Relaxed structures: GaSe

In GaSe, every Se atom was replaced by S or Te. Each began in the structure of GaSe, and the atoms and the lattice relaxed within its symmetry.

GaSe (R3m), relaxed in r2SCAN+D4 (VASP):
{"group": "R3m", "cell": {"a": 3.758, "c": 24.307}, "sites": [["Ga", "3a", 0, 0, 0.0502], ["Ga", "3a", 0, 0, 0.9502], ["Se", "3a", 0, 0, 0.5692], ["Se", "3a", 0, 0, 0.7644]]}

GaS (R3m), relaxed in r2SCAN+D3(BJ) (VASP):
{"group": "R3m", "cell": {"a": 3.577, "c": 23.202}, "sites": [["Ga", "3a", 0, 0, 0.0526], ["Ga", "3a", 0, 0, 0.9477], ["S", "3a", 0, 0, 0.5683], ["S", "3a", 0, 0, 0.7654]]}

GaS (R3m), relaxed in r2SCAN+D4 (VASP):
{"group": "R3m", "cell": {"a": 3.579, "c": 23.458}, "sites": [["Ga", "3a", 0, 0, 0.0517], ["Ga", "3a", 0, 0, 0.948], ["S", "3a", 0, 0, 0.2356], ["S", "3a", 0, 0, 0.4307]]}

GaS (R3m), relaxed in LDA (CP2K):
{"group": "R3m", "cell": {"a": 3.543, "c": 22.689}, "sites": [["Ga", "3a", 0, 0, 0.053], ["Ga", "3a", 0, 0, 0.9467], ["S", "3a", 0, 0, 0.2323], ["S", "3a", 0, 0, 0.434]]}

GaTe (R3m), relaxed in r2SCAN+D3(BJ) (VASP):
{"group": "R3m", "cell": {"a": 4.07, "c": 25.389}, "sites": [["Ga", "3a", 0, 0, 0.0479], ["Ga", "3a", 0, 0, 0.9524], ["Te", "3a", 0, 0, 0.5696], ["Te", "3a", 0, 0, 0.764]]}

GaTe (R3m), relaxed in r2SCAN+D4 (VASP):
{"group": "R3m", "cell": {"a": 4.076, "c": 25.561}, "sites": [["Ga", "3a", 0, 0, 0.0477], ["Ga", "3a", 0, 0, 0.9527], ["Te", "3a", 0, 0, 0.5702], ["Te", "3a", 0, 0, 0.7634]]}

GaTe (R3m), relaxed in LDA (CP2K):
{"group": "R3m", "cell": {"a": 4.041, "c": 24.81}, "sites": [["Ga", "3a", 0, 0, 0.0483], ["Ga", "3a", 0, 0, 0.9513], ["Te", "3a", 0, 0, 0.234], ["Te", "3a", 0, 0, 0.4325]]}

GaTe (R3m), held on the lattice of GaSe, relaxed in r2SCAN+D3(BJ) (VASP):
{"group": "R3m", "cell": {"a": 3.754, "c": 24.083}, "sites": [["Ga", "3a", 0, 0, 0.0484], ["Ga", "3a", 0, 0, 0.951], ["Te", "3a", 0, 0, 0.2282], ["Te", "3a", 0, 0, 0.4383]]}

GaTe (R3m), held on the lattice of GaSe, relaxed in r2SCAN+D4 (VASP):
{"group": "R3m", "cell": {"a": 3.758, "c": 24.309}, "sites": [["Ga", "3a", 0, 0, 0.0482], ["Ga", "3a", 0, 0, 0.9513], ["Te", "3a", 0, 0, 0.2287], ["Te", "3a", 0, 0, 0.4377]]}

GaTe (R3m), held on the lattice of GaSe, relaxed in LDA (CP2K):
{"group": "R3m", "cell": {"a": 3.728, "c": 23.606}, "sites": [["Ga", "3a", 0, 0, 0.0495], ["Ga", "3a", 0, 0, 0.951], ["Te", "3a", 0, 0, 0.5599], ["Te", "3a", 0, 0, 0.7735]]}
